YMnFe2Al9 (C2/m)

The starting structure is that of YFe3Al9 (C2/m), with the Fe on one of its sites replaced by Mn.

Method
VASP relaxed the atoms and the lattice in PBE, with PBE PAW potentials (Al, Mn_pv, Fe_pv, Y_sv), a 520 eV cutoff, Gaussian smearing of 0.1 eV and 6×6×4 k-points along the computed cell's own vectors. The spins are collinear and spin–orbit coupling is left out, so no moment has an orbital part. An atom's moment is the part within a sphere round it, so the atoms' moments needn't add up to the cell's. In a test, such moments on V to Ni lay typically 0.2 to 0.4 μB from measured ordered moments. In a test, a search of spin orders like the one below ended with antiparallel spins for three in four known antiferromagnets, and with parallel ones for seven in eight ferromagnets.

Computing times, on virtual CPUs of a shared Intel Xeon server
Method | k-points | Work | Runs | Total CPU time
PBE (VASP) | 6×6×4 | 1 cell of 13 atoms, relaxed | 6 | 4.9 h
A total includes any relaxation, mostly from another method's geometry, and further runs for band edges, spin states, other properties or references, whose cells and meshes can differ.

The PBE formation energy is against the pure elements, each relaxed by the same method, and has no fitted corrections. In a test on known compounds, such values lay typically 0.05 eV per atom from measured enthalpies, and over 0.18 in one case of ten. It doesn't show whether the crystal is stable against other compounds.

Structure
The crystal is monoclinic, C2/m (No. 12), with a = 5.059 Å, b = 12.580 Å, c = 6.700 Å, β = 111.7°. These and the sites are of the conventional cell, and the computed one has 13 atoms.

Element | Site | Position | Spin moment in PBE (μB)
Al | 8j | 0.0959, 0.3867, 0.2128 | −0.02
Al | 8j | 0.1769, 0.1771, 0.3342 | −0.02
Al | 2c | 0, 0, 1/2 | −0.01
Mn | 2d | 0, 1/2, 1/2 | 1.42
Fe | 4e | 1/4, 1/4, 0 | 1.34
Y | 2a | 0, 0, 0 | −0.08

Results
Net spin moment of the 13-atom cell: PBE gives 3.60 μB
Formation energy: PBE gives −0.368 eV/atom
Volume: PBE gives 15.23 Å³ per atom

In PBE the state given has parallel spins, and no gap or one of under 0.1 eV. Its spins started with sizes of 4 μB on Mn and 3 μB on Fe. The crystal was first relaxed from a start with parallel spins, and two other patterns of signs were then tried at that geometry. The first state is the one given. The nearest other had antiparallel spins that cancel, and lay 4 meV per atom of Fe or Mn above it. So small a difference leaves the true order open. The relaxation kept the symmetry of the atoms and their starting spins. Any distortions of under 0.02 Å were then averaged out.